Relaxed structures: UReB3

A uniaxial stress strained UReB3 along [11-20]. Positive strain is tensile. The atoms and the rest of the lattice relaxed, so that the only stress is the imposed one.

UReB3 (P63/mmc), relaxed in optB86b-vdW (VASP):
{"group": "P6_3/mmc", "cell": {"a": 5.068, "c": 5.094}, "sites": [["B", "6h", 0.2198, 0.4395, 0.75], ["Re", "2a", 0, 0, 0], ["U", "2c", "1/3", "2/3", 0.25]]}

UReB3 (P63/mmc), relaxed in r2SCAN+SOC (our DFT code):
{"group": "P6_3/mmc", "cell": {"a": 5.064, "c": 5.101}, "sites": [["B", "6h", 0.2198, 0.4396, 0.75], ["Re", "2a", 0, 0, 0], ["U", "2c", "1/3", "2/3", 0.25]]}

UReB3 (P63/mmc), relaxed in rMS-RPBEl (VASP):
{"group": "P6_3/mmc", "cell": {"a": 5.053, "c": 5.065}, "sites": [["B", "6h", 0.2191, 0.4382, 0.75], ["Re", "2a", 0, 0, 0], ["U", "2c", "1/3", "2/3", 0.25]]}

UReB3 (P63/mmc), +0.8% uniaxial strain along [11-20], relaxed in r2SCAN (our DFT code):
{"group": "Cmcm", "cell": {"a": 5.101, "b": 8.753, "c": 5.089}, "sites": [["B", "4c", 0, 0.2199, 0.25], ["B", "8g", 0.1697, 0.3905, 0.25], ["Re", "4a", 0, 0, 0], ["U", "4c", 0, 0.3325, 0.75]]}

UReB3 (P63/mmc), +0.8% uniaxial strain along [11-20], relaxed in PBEsol (our DFT code):
{"group": "Cmcm", "cell": {"a": 5.079, "b": 8.715, "c": 5.048}, "sites": [["B", "4c", 0, 0.2194, 0.25], ["B", "8g", 0.1704, 0.3908, 0.25], ["Re", "4a", 0, 0, 0], ["U", "4c", 0, 0.3325, 0.75]]}

UReB3 (P63/mmc), +0.8% uniaxial strain along [11-20], relaxed in optB86b-vdW (VASP):
{"group": "Cmcm", "cell": {"a": 5.108, "b": 8.764, "c": 5.086}, "sites": [["B", "4c", 0, 0.2199, 0.25], ["B", "8g", 0.1697, 0.3906, 0.25], ["Re", "4a", 0, 0, 0], ["U", "4c", 0, 0.3325, 0.75]]}

UReB3 (P63/mmc), +0.8% uniaxial strain along [11-20], relaxed in r2SCAN+SOC (our DFT code):
{"group": "Cmcm", "cell": {"a": 5.104, "b": 8.757, "c": 5.093}, "sites": [["B", "4c", 0, 0.2199, 0.25], ["B", "8g", 0.1696, 0.3905, 0.25], ["Re", "4a", 0, 0, 0], ["U", "4c", 0, 0.3325, 0.75]]}

UReB3 (P63/mmc), +0.8% uniaxial strain along [11-20], relaxed in rMS-RPBEl (VASP):
{"group": "Cmcm", "cell": {"a": 5.094, "b": 8.74, "c": 5.057}, "sites": [["B", "4c", 0, 0.2193, 0.25], ["B", "8g", 0.1707, 0.3909, 0.25], ["Re", "4a", 0, 0, 0], ["U", "4c", 0, 0.3325, 0.75]]}

UReB3 (P63/mmc), +0.8% uniaxial strain along [11-20], relaxed in HSE06 (our DFT code):
{"group": "Cmcm", "cell": {"a": 5.08, "b": 8.718, "c": 5.037}, "sites": [["B", "4c", 0, 0.22, 0.25], ["B", "8g", 0.1696, 0.3905, 0.25], ["Re", "4a", 0, 0, 0], ["U", "4c", 0, 0.3325, 0.75]]}

UReB3 (P63/mmc), +1.6% uniaxial strain along [11-20], relaxed in r2SCAN (our DFT code):
{"group": "Cmcm", "cell": {"a": 5.142, "b": 8.741, "c": 5.081}, "sites": [["B", "4c", 0, 0.22, 0.25], ["B", "8g", 0.169, 0.391, 0.25], ["Re", "4a", 0, 0, 0], ["U", "4c", 0, 0.3317, 0.75]]}

UReB3 (P63/mmc), +1.6% uniaxial strain along [11-20], relaxed in PBEsol (our DFT code):
{"group": "Cmcm", "cell": {"a": 5.12, "b": 8.702, "c": 5.041}, "sites": [["B", "4c", 0, 0.2196, 0.25], ["B", "8g", 0.1698, 0.3913, 0.25], ["Re", "4a", 0, 0, 0], ["U", "4c", 0, 0.3318, 0.75]]}

UReB3 (P63/mmc), +1.6% uniaxial strain along [11-20], relaxed in optB86b-vdW (VASP):
{"group": "Cmcm", "cell": {"a": 5.149, "b": 8.751, "c": 5.078}, "sites": [["B", "4c", 0, 0.22, 0.25], ["B", "8g", 0.1691, 0.391, 0.25], ["Re", "4a", 0, 0, 0], ["U", "4c", 0, 0.3318, 0.75]]}

UReB3 (P63/mmc), +1.6% uniaxial strain along [11-20], relaxed in r2SCAN+SOC (our DFT code):
{"group": "Cmcm", "cell": {"a": 5.145, "b": 8.745, "c": 5.086}, "sites": [["B", "4c", 0, 0.22, 0.25], ["B", "8g", 0.169, 0.3909, 0.25], ["Re", "4a", 0, 0, 0], ["U", "4c", 0, 0.3318, 0.75]]}

UReB3 (P63/mmc), +1.6% uniaxial strain along [11-20], relaxed in rMS-RPBEl (VASP):
{"group": "Cmcm", "cell": {"a": 5.134, "b": 8.727, "c": 5.05}, "sites": [["B", "4c", 0, 0.2195, 0.25], ["B", "8g", 0.1701, 0.3914, 0.25], ["Re", "4a", 0, 0, 0], ["U", "4c", 0, 0.3317, 0.75]]}

UReB3 (P63/mmc), +1.6% uniaxial strain along [11-20], relaxed in HSE06 (our DFT code):
{"group": "Cmcm", "cell": {"a": 5.121, "b": 8.707, "c": 5.03}, "sites": [["B", "4c", 0, 0.2202, 0.25], ["B", "8g", 0.169, 0.391, 0.25], ["Re", "4a", 0, 0, 0], ["U", "4c", 0, 0.3317, 0.75]]}

UReB3 (P63/mmc), +2.4% uniaxial strain along [11-20], relaxed in r2SCAN (our DFT code):
{"group": "Cmcm", "cell": {"a": 5.182, "b": 8.729, "c": 5.074}, "sites": [["B", "4c", 0, 0.2202, 0.25], ["B", "8g", 0.1684, 0.3914, 0.25], ["Re", "4a", 0, 0, 0], ["U", "4c", 0, 0.3309, 0.75]]}

UReB3 (P63/mmc), +2.4% uniaxial strain along [11-20], relaxed in PBEsol (our DFT code):
{"group": "Cmcm", "cell": {"a": 5.16, "b": 8.689, "c": 5.034}, "sites": [["B", "4c", 0, 0.2197, 0.25], ["B", "8g", 0.1692, 0.3917, 0.25], ["Re", "4a", 0, 0, 0], ["U", "4c", 0, 0.331, 0.75]]}

UReB3 (P63/mmc), +2.4% uniaxial strain along [11-20], relaxed in optB86b-vdW (VASP):
{"group": "Cmcm", "cell": {"a": 5.189, "b": 8.738, "c": 5.071}, "sites": [["B", "4c", 0, 0.2202, 0.25], ["B", "8g", 0.1685, 0.3915, 0.25], ["Re", "4a", 0, 0, 0], ["U", "4c", 0, 0.331, 0.75]]}

UReB3 (P63/mmc), +2.4% uniaxial strain along [11-20], relaxed in r2SCAN+SOC (our DFT code):
{"group": "Cmcm", "cell": {"a": 5.185, "b": 8.733, "c": 5.08}, "sites": [["B", "4c", 0, 0.2201, 0.25], ["B", "8g", 0.1683, 0.3913, 0.25], ["Re", "4a", 0, 0, 0], ["U", "4c", 0, 0.331, 0.75]]}

UReB3 (P63/mmc), +2.4% uniaxial strain along [11-20], relaxed in rMS-RPBEl (VASP):
{"group": "Cmcm", "cell": {"a": 5.175, "b": 8.714, "c": 5.043}, "sites": [["B", "4c", 0, 0.2196, 0.25], ["B", "8g", 0.1695, 0.3919, 0.25], ["Re", "4a", 0, 0, 0], ["U", "4c", 0, 0.3309, 0.75]]}

UReB3 (P63/mmc), +2.4% uniaxial strain along [11-20], relaxed in HSE06 (our DFT code):
{"group": "Cmcm", "cell": {"a": 5.161, "b": 8.697, "c": 5.025}, "sites": [["B", "4c", 0, 0.2204, 0.25], ["B", "8g", 0.1684, 0.3914, 0.25], ["Re", "4a", 0, 0, 0], ["U", "4c", 0, 0.3308, 0.75]]}

UReB3 (P63/mmc), +2.4% uniaxial strain along [11-20], other dimensions held, relaxed in r2SCAN (our DFT code):
{"group": "Cmcm", "cell": {"a": 5.182, "b": 8.766, "c": 5.097}, "sites": [["B", "4c", 0, 0.2201, 0.25], ["B", "8g", 0.1686, 0.3911, 0.25], ["Re", "4a", 0, 0, 0], ["U", "4c", 0, 0.3313, 0.75]]}

UReB3 (P63/mmc), +2.4% uniaxial strain along [11-20], other dimensions held, relaxed in PBEsol (our DFT code):
{"group": "Cmcm", "cell": {"a": 5.16, "b": 8.728, "c": 5.056}, "sites": [["B", "4c", 0, 0.2196, 0.25], ["B", "8g", 0.1694, 0.3915, 0.25], ["Re", "4a", 0, 0, 0], ["U", "4c", 0, 0.3313, 0.75]]}

UReB3 (P63/mmc), +2.4% uniaxial strain along [11-20], other dimensions held, relaxed in optB86b-vdW (VASP):
{"group": "Cmcm", "cell": {"a": 5.189, "b": 8.777, "c": 5.094}, "sites": [["B", "4c", 0, 0.2201, 0.25], ["B", "8g", 0.1687, 0.3912, 0.25], ["Re", "4a", 0, 0, 0], ["U", "4c", 0, 0.3314, 0.75]]}

UReB3 (P63/mmc), +2.4% uniaxial strain along [11-20], other dimensions held, relaxed in r2SCAN+SOC (our DFT code):
{"group": "Cmcm", "cell": {"a": 5.185, "b": 8.77, "c": 5.101}, "sites": [["B", "4c", 0, 0.2201, 0.25], ["B", "8g", 0.1685, 0.3911, 0.25], ["Re", "4a", 0, 0, 0], ["U", "4c", 0, 0.3313, 0.75]]}

UReB3 (P63/mmc), +2.4% uniaxial strain along [11-20], other dimensions held, relaxed in rMS-RPBEl (VASP):
{"group": "Cmcm", "cell": {"a": 5.175, "b": 8.753, "c": 5.065}, "sites": [["B", "4c", 0, 0.2196, 0.25], ["B", "8g", 0.1697, 0.3916, 0.25], ["Re", "4a", 0, 0, 0], ["U", "4c", 0, 0.3312, 0.75]]}

UReB3 (P63/mmc), +2.4% uniaxial strain along [11-20], other dimensions held, relaxed in HSE06 (our DFT code):
{"group": "Cmcm", "cell": {"a": 5.161, "b": 8.73, "c": 5.044}, "sites": [["B", "4c", 0, 0.2204, 0.25], ["B", "8g", 0.1686, 0.3912, 0.25], ["Re", "4a", 0, 0, 0], ["U", "4c", 0, 0.3311, 0.75]]}
